Relaxed structures: W3MoSe2Te6

A uniaxial stress strained W3MoSe2Te6 along [1-100]. Positive strain is tensile. The atoms and the rest of the lattice relaxed, so that the only stress is the imposed one.

W3MoSe2Te6 (P3m1), relaxed in rVV10:
{"group": "P3m1", "cell": {"a": 3.531, "c": 28.007}, "sites": [["Mo", "1b", "1/3", "2/3", 0.2565], ["Se", "1b", "1/3", "2/3", 0.441], ["Se", "1b", "1/3", "2/3", 0.5579], ["Te", "1a", 0, 0, 0.1905], ["Te", "1a", 0, 0, 0.3225], ["Te", "1a", 0, 0, 0.6763], ["Te", "1a", 0, 0, 0.8088], ["Te", "1b", "1/3", "2/3", 0.066], ["Te", "1b", "1/3", "2/3", 0.9334], ["W", "1a", 0, 0, 0.4995], ["W", "1a", 0, 0, 0.9997], ["W", "1b", "1/3", "2/3", 0.7425]]}

W3MoSe2Te6 (P3m1), -1.2% uniaxial strain along [1-100], relaxed in r2SCAN+rVV10:
{"group": "Cm", "cell": {"a": 5.944, "b": 3.482, "c": 27.998, "beta": 90.0}, "sites": [["Mo", "2a", 0.3333, 0, 0.2562], ["Se", "2a", 0.3347, 0, 0.4419], ["Se", "2a", 0.3347, 0, 0.5572], ["Te", "2a", 0.3345, 0, 0.9342], ["Te", "2a", 0.3345, 0, 0.0651], ["Te", "2a", 0.4985, 0.5, 0.8082], ["Te", "2a", 0.4985, 0.5, 0.6774], ["Te", "2a", 0.4988, 0.5, 0.191], ["Te", "2a", 0.4988, 0.5, 0.3215], ["W", "2a", 0.0006, 0, 0.4995], ["W", "2a", 0.333, 0, 0.7428], ["W", "2a", 0.5, 0.5, 0.9996]]}

W3MoSe2Te6 (P3m1), -1.2% uniaxial strain along [1-100], relaxed in rVV10:
{"group": "Cm", "cell": {"a": 6.043, "b": 3.54, "c": 28.077, "beta": 90.01}, "sites": [["Mo", "2a", 0.3339, 0, 0.2566], ["Se", "2a", 0.3339, 0, 0.441], ["Se", "2a", 0.334, 0, 0.558], ["Te", "2a", 0.3352, 0, 0.9333], ["Te", "2a", 0.3353, 0, 0.066], ["Te", "2a", 0.4979, 0.5, 0.6761], ["Te", "2a", 0.498, 0.5, 0.8089], ["Te", "2a", 0.4994, 0.5, 0.1904], ["Te", "2a", 0.4994, 0.5, 0.3226], ["W", "2a", 0.0007, 0, 0.9996], ["W", "2a", 0.3325, 0, 0.7425], ["W", "2a", 0.4998, 0.5, 0.4995]]}

W3MoSe2Te6 (P3m1), +1.2% uniaxial strain along [1-100], relaxed in r2SCAN+rVV10:
{"group": "Cm", "cell": {"a": 6.089, "b": 3.466, "c": 27.864, "beta": 90.0}, "sites": [["Mo", "2a", 0.1665, 0.5, 0.7438], ["Se", "2a", 0.1681, 0.5, 0.558], ["Se", "2a", 0.1681, 0.5, 0.443], ["Te", "2a", 0.1676, 0.5, 0.9351], ["Te", "2a", 0.1676, 0.5, 0.0656], ["Te", "2a", 0.4988, 0.5, 0.1919], ["Te", "2a", 0.4988, 0.5, 0.3224], ["Te", "2a", 0.4988, 0.5, 0.8089], ["Te", "2a", 0.4988, 0.5, 0.6787], ["W", "2a", 0.0007, 0, 0.5005], ["W", "2a", 0.1665, 0.5, 0.2571], ["W", "2a", 0.4999, 0.5, 0.0004]]}

W3MoSe2Te6 (P3m1), +1.2% uniaxial strain along [1-100], relaxed in rVV10:
{"group": "Cm", "cell": {"a": 6.19, "b": 3.523, "c": 27.934, "beta": 90.0}, "sites": [["Mo", "2a", 0.1663, 0.5, 0.2565], ["Se", "2a", 0.1686, 0.5, 0.4411], ["Se", "2a", 0.1686, 0.5, 0.5579], ["Te", "2a", 0.1676, 0.5, 0.9334], ["Te", "2a", 0.1676, 0.5, 0.0659], ["Te", "2a", 0.4985, 0.5, 0.8088], ["Te", "2a", 0.4985, 0.5, 0.6764], ["Te", "2a", 0.4985, 0.5, 0.1905], ["Te", "2a", 0.4985, 0.5, 0.3225], ["W", "2a", 0.0012, 0, 0.4995], ["W", "2a", 0.1663, 0.5, 0.7426], ["W", "2a", 0.4998, 0.5, 0.9997]]}

W3MoSe2Te6 (P3m1), +2.4% uniaxial strain along [1-100], relaxed in r2SCAN+rVV10:
{"group": "Cm", "cell": {"a": 6.161, "b": 3.459, "c": 27.794, "beta": 90.0}, "sites": [["Mo", "2a", 0.1663, 0.5, 0.7438], ["Se", "2a", 0.1694, 0.5, 0.443], ["Se", "2a", 0.1694, 0.5, 0.558], ["Te", "2a", 0.1686, 0.5, 0.9352], ["Te", "2a", 0.1686, 0.5, 0.0655], ["Te", "2a", 0.4975, 0.5, 0.192], ["Te", "2a", 0.4975, 0.5, 0.3223], ["Te", "2a", 0.4975, 0.5, 0.8088], ["Te", "2a", 0.4976, 0.5, 0.6788], ["W", "2a", 0.0014, 0, 0.5005], ["W", "2a", 0.1663, 0.5, 0.2571], ["W", "2a", 0.4998, 0.5, 0.0004]]}

W3MoSe2Te6 (P3m1), +2.4% uniaxial strain along [1-100], relaxed in rVV10:
{"group": "Cm", "cell": {"a": 6.263, "b": 3.516, "c": 27.858, "beta": 90.0}, "sites": [["Mo", "2a", 0.166, 0.5, 0.2565], ["Se", "2a", 0.1698, 0.5, 0.4411], ["Se", "2a", 0.1699, 0.5, 0.5578], ["Te", "2a", 0.1688, 0.5, 0.9335], ["Te", "2a", 0.1688, 0.5, 0.0658], ["Te", "2a", 0.4972, 0.5, 0.6765], ["Te", "2a", 0.4972, 0.5, 0.8088], ["Te", "2a", 0.4972, 0.5, 0.1905], ["Te", "2a", 0.4972, 0.5, 0.3224], ["W", "2a", 0.0018, 0, 0.4995], ["W", "2a", 0.1661, 0.5, 0.7426], ["W", "2a", 0.4999, 0.5, 0.9997]]}

W3MoSe2Te6 (P3m1), +2.4% uniaxial strain along [1-100], other dimensions held, relaxed in r2SCAN+rVV10:
{"group": "Cm", "cell": {"a": 6.161, "b": 3.474, "c": 27.935, "beta": 90.0}, "sites": [["Mo", "2a", 0.1665, 0.5, 0.7439], ["Se", "2a", 0.1692, 0.5, 0.5576], ["Se", "2a", 0.1692, 0.5, 0.4433], ["Te", "2a", 0.1677, 0.5, 0.9356], ["Te", "2a", 0.1677, 0.5, 0.0651], ["Te", "2a", 0.4981, 0.5, 0.8085], ["Te", "2a", 0.4981, 0.5, 0.6793], ["Te", "2a", 0.4981, 0.5, 0.1923], ["Te", "2a", 0.4982, 0.5, 0.3218], ["W", "2a", 0.0014, 0, 0.5005], ["W", "2a", 0.1666, 0.5, 0.2571], ["W", "2a", 0.4993, 0.5, 0.0004]]}

W3MoSe2Te6 (P3m1), +2.4% uniaxial strain along [1-100], other dimensions held, relaxed in rVV10:
{"group": "Cm", "cell": {"a": 6.263, "b": 3.531, "c": 28.008, "beta": 90.0}, "sites": [["Mo", "2a", 0.1662, 0.5, 0.7435], ["Se", "2a", 0.169, 0.5, 0.4425], ["Se", "2a", 0.169, 0.5, 0.5585], ["Te", "2a", 0.1688, 0.5, 0.9346], ["Te", "2a", 0.1688, 0.5, 0.0661], ["Te", "2a", 0.4976, 0.5, 0.3231], ["Te", "2a", 0.4976, 0.5, 0.1917], ["Te", "2a", 0.4977, 0.5, 0.678], ["Te", "2a", 0.4977, 0.5, 0.8091], ["W", "2a", 0.0002, 0, 0.0004], ["W", "2a", 0.0012, 0, 0.5005], ["W", "2a", 0.1662, 0.5, 0.2574]]}
